Relaxed structures: Cd3STe2

Hydrostatic pressure was applied to Cd3STe2. The atoms and the lattice relaxed at each pressure.

Cd3STe2 (Cm), relaxed in r2SCAN (VASP):
{"group": "Cm", "cell": {"a": 19.428, "b": 4.483, "c": 8.987, "beta": 103.4}, "sites": [["Cd", "2a", 0.0045, 0, 0.9874], ["Cd", "2a", 0.0093, 0, 0.5229], ["Cd", "2a", 0.1593, 0.5, 0.8493], ["Cd", "2a", 0.175, 0.5, 0.3158], ["Cd", "2a", 0.3221, 0, 0.1586], ["Cd", "2a", 0.3311, 0, 0.6659], ["S", "2a", 0.0865, 0, 0.8008], ["S", "2a", 0.249, 0.5, 0.1151], ["Te", "2a", 0.0869, 0, 0.2891], ["Te", "2a", 0.243, 0.5, 0.6288], ["Te", "2a", 0.4161, 0, 0.9606], ["Te", "2a", 0.4172, 0, 0.4558]]}

Cd3STe2 (Cm), relaxed in PBE (Quantum ESPRESSO):
{"group": "Cm", "cell": {"a": 19.645, "b": 4.527, "c": 9.076, "beta": 103.38}, "sites": [["Cd", "2a", 0.0048, 0, 0.9877], ["Cd", "2a", 0.0089, 0, 0.5237], ["Cd", "2a", 0.1598, 0.5, 0.8484], ["Cd", "2a", 0.1745, 0.5, 0.315], ["Cd", "2a", 0.3222, 0, 0.1584], ["Cd", "2a", 0.3313, 0, 0.6663], ["S", "2a", 0.0864, 0, 0.8008], ["S", "2a", 0.2487, 0.5, 0.1152], ["Te", "2a", 0.0867, 0, 0.2898], ["Te", "2a", 0.2433, 0.5, 0.6279], ["Te", "2a", 0.4163, 0, 0.9608], ["Te", "2a", 0.4172, 0, 0.456]]}

Cd3STe2 (Cm), relaxed in optB88-vdW (SIESTA):
{"group": "Cm", "cell": {"a": 19.628, "b": 4.528, "c": 9.091, "beta": 103.39}, "sites": [["Cd", "2a", 0.1688, 0.5, 0.3348], ["Cd", "2a", 0.178, 0.5, 0.842], ["Cd", "2a", 0.3254, 0, 0.6857], ["Cd", "2a", 0.3403, 0, 0.1503], ["Cd", "2a", 0.4906, 0.5, 0.4748], ["Cd", "2a", 0.4954, 0.5, 0.0124], ["S", "2a", 0.2508, 0, 0.8851], ["S", "2a", 0.4131, 0.5, 0.198], ["Te", "2a", 0.0826, 0.5, 0.5448], ["Te", "2a", 0.0839, 0.5, 0.0398], ["Te", "2a", 0.2573, 0, 0.3722], ["Te", "2a", 0.4135, 0.5, 0.7102]]}

Cd3STe2 (Cm), at 0.5 GPa, relaxed in r2SCAN (VASP):
{"group": "Cm", "cell": {"a": 19.353, "b": 4.467, "c": 8.958, "beta": 103.42}, "sites": [["Cd", "2a", 0.0044, 0, 0.9873], ["Cd", "2a", 0.0094, 0, 0.523], ["Cd", "2a", 0.1592, 0.5, 0.8495], ["Cd", "2a", 0.1751, 0.5, 0.3158], ["Cd", "2a", 0.322, 0, 0.1587], ["Cd", "2a", 0.3311, 0, 0.6656], ["S", "2a", 0.0865, 0, 0.8009], ["S", "2a", 0.2491, 0.5, 0.1149], ["Te", "2a", 0.0869, 0, 0.2891], ["Te", "2a", 0.2428, 0.5, 0.629], ["Te", "2a", 0.416, 0, 0.9606], ["Te", "2a", 0.4173, 0, 0.4556]]}

Cd3STe2 (Cm), at 0.5 GPa, relaxed in PBE (Quantum ESPRESSO):
{"group": "Cm", "cell": {"a": 19.56, "b": 4.508, "c": 9.041, "beta": 103.4}, "sites": [["Cd", "2a", 0.0047, 0, 0.9876], ["Cd", "2a", 0.0091, 0, 0.5238], ["Cd", "2a", 0.1596, 0.5, 0.8487], ["Cd", "2a", 0.1747, 0.5, 0.3149], ["Cd", "2a", 0.3221, 0, 0.1585], ["Cd", "2a", 0.3313, 0, 0.6661], ["S", "2a", 0.0865, 0, 0.8009], ["S", "2a", 0.2489, 0.5, 0.115], ["Te", "2a", 0.0867, 0, 0.2899], ["Te", "2a", 0.2431, 0.5, 0.628], ["Te", "2a", 0.4162, 0, 0.9609], ["Te", "2a", 0.4172, 0, 0.4558]]}

Cd3STe2 (Cm), at 0.5 GPa, relaxed in optB88-vdW (SIESTA):
{"group": "Cm", "cell": {"a": 19.548, "b": 4.51, "c": 9.059, "beta": 103.42}, "sites": [["Cd", "2a", 0.0045, 0, 0.9877], ["Cd", "2a", 0.0097, 0, 0.5253], ["Cd", "2a", 0.1595, 0.5, 0.8504], ["Cd", "2a", 0.1749, 0.5, 0.3147], ["Cd", "2a", 0.322, 0, 0.1579], ["Cd", "2a", 0.331, 0, 0.6644], ["S", "2a", 0.0869, 0, 0.8022], ["S", "2a", 0.2494, 0.5, 0.1149], ["Te", "2a", 0.0865, 0, 0.2898], ["Te", "2a", 0.2424, 0.5, 0.6283], ["Te", "2a", 0.4159, 0, 0.9597], ["Te", "2a", 0.4174, 0, 0.4547]]}

Cd3STe2 (Cm), at 1 GPa, relaxed in r2SCAN (VASP):
{"group": "Cm", "cell": {"a": 19.281, "b": 4.452, "c": 8.93, "beta": 103.43}, "sites": [["Cd", "2a", 0.0044, 0, 0.9872], ["Cd", "2a", 0.0095, 0, 0.5231], ["Cd", "2a", 0.1591, 0.5, 0.8498], ["Cd", "2a", 0.1753, 0.5, 0.3157], ["Cd", "2a", 0.322, 0, 0.1588], ["Cd", "2a", 0.3311, 0, 0.6654], ["S", "2a", 0.0866, 0, 0.801], ["S", "2a", 0.2493, 0.5, 0.1148], ["Te", "2a", 0.0869, 0, 0.2891], ["Te", "2a", 0.2426, 0.5, 0.6291], ["Te", "2a", 0.416, 0, 0.9607], ["Te", "2a", 0.4173, 0, 0.4555]]}

Cd3STe2 (Cm), at 1 GPa, relaxed in PBE (Quantum ESPRESSO):
{"group": "Cm", "cell": {"a": 19.479, "b": 4.491, "c": 9.009, "beta": 103.41}, "sites": [["Cd", "2a", 0.0047, 0, 0.9876], ["Cd", "2a", 0.0092, 0, 0.524], ["Cd", "2a", 0.1594, 0.5, 0.8489], ["Cd", "2a", 0.1749, 0.5, 0.3148], ["Cd", "2a", 0.322, 0, 0.1586], ["Cd", "2a", 0.3313, 0, 0.6658], ["S", "2a", 0.0865, 0, 0.8011], ["S", "2a", 0.249, 0.5, 0.1148], ["Te", "2a", 0.0866, 0, 0.2899], ["Te", "2a", 0.2429, 0.5, 0.6281], ["Te", "2a", 0.4161, 0, 0.9609], ["Te", "2a", 0.4173, 0, 0.4555]]}

Cd3STe2 (Cm), at 1 GPa, relaxed in optB88-vdW (SIESTA):
{"group": "Cm", "cell": {"a": 19.479, "b": 4.493, "c": 9.026, "beta": 103.43}, "sites": [["Cd", "2a", 0.0041, 0, 0.9867], ["Cd", "2a", 0.0101, 0, 0.5255], ["Cd", "2a", 0.1596, 0.5, 0.8513], ["Cd", "2a", 0.1749, 0.5, 0.3145], ["Cd", "2a", 0.3222, 0, 0.1587], ["Cd", "2a", 0.3307, 0, 0.6638], ["S", "2a", 0.0872, 0, 0.8025], ["S", "2a", 0.2497, 0.5, 0.1152], ["Te", "2a", 0.0863, 0, 0.2888], ["Te", "2a", 0.242, 0.5, 0.6284], ["Te", "2a", 0.4155, 0, 0.9594], ["Te", "2a", 0.4177, 0, 0.4552]]}

Cd3STe2 (Cm), at 2 GPa, relaxed in r2SCAN (VASP):
{"group": "Cm", "cell": {"a": 19.142, "b": 4.425, "c": 8.878, "beta": 103.46}, "sites": [["Cd", "2a", 0.0042, 0, 0.987], ["Cd", "2a", 0.0098, 0, 0.5233], ["Cd", "2a", 0.1588, 0.5, 0.8503], ["Cd", "2a", 0.1756, 0.5, 0.3156], ["Cd", "2a", 0.3219, 0, 0.1591], ["Cd", "2a", 0.331, 0, 0.6648], ["S", "2a", 0.0867, 0, 0.8012], ["S", "2a", 0.2496, 0.5, 0.1145], ["Te", "2a", 0.0868, 0, 0.289], ["Te", "2a", 0.2423, 0.5, 0.6293], ["Te", "2a", 0.4158, 0, 0.9607], ["Te", "2a", 0.4175, 0, 0.4552]]}

Cd3STe2 (Cm), at 2 GPa, relaxed in PBE (Quantum ESPRESSO):
{"group": "Cm", "cell": {"a": 19.327, "b": 4.459, "c": 8.949, "beta": 103.44}, "sites": [["Cd", "2a", 0.0046, 0, 0.9875], ["Cd", "2a", 0.0095, 0, 0.5244], ["Cd", "2a", 0.1592, 0.5, 0.8494], ["Cd", "2a", 0.1752, 0.5, 0.3146], ["Cd", "2a", 0.3219, 0, 0.1588], ["Cd", "2a", 0.3312, 0, 0.6652], ["S", "2a", 0.0867, 0, 0.8015], ["S", "2a", 0.2493, 0.5, 0.1144], ["Te", "2a", 0.0866, 0, 0.29], ["Te", "2a", 0.2425, 0.5, 0.6283], ["Te", "2a", 0.4159, 0, 0.9609], ["Te", "2a", 0.4174, 0, 0.4551]]}

Cd3STe2 (Cm), at 2 GPa, relaxed in optB88-vdW (SIESTA):
{"group": "Cm", "cell": {"a": 19.285, "b": 4.467, "c": 8.979, "beta": 103.43}, "sites": [["Cd", "2a", 0.1696, 0.5, 0.3356], ["Cd", "2a", 0.1776, 0.5, 0.8404], ["Cd", "2a", 0.3249, 0, 0.6871], ["Cd", "2a", 0.3405, 0, 0.1487], ["Cd", "2a", 0.4898, 0.5, 0.4737], ["Cd", "2a", 0.4957, 0.5, 0.0132], ["S", "2a", 0.2498, 0, 0.8857], ["S", "2a", 0.4126, 0.5, 0.1973], ["Te", "2a", 0.0822, 0.5, 0.5443], ["Te", "2a", 0.0845, 0.5, 0.0403], ["Te", "2a", 0.2588, 0, 0.3729], ["Te", "2a", 0.4139, 0.5, 0.7109]]}
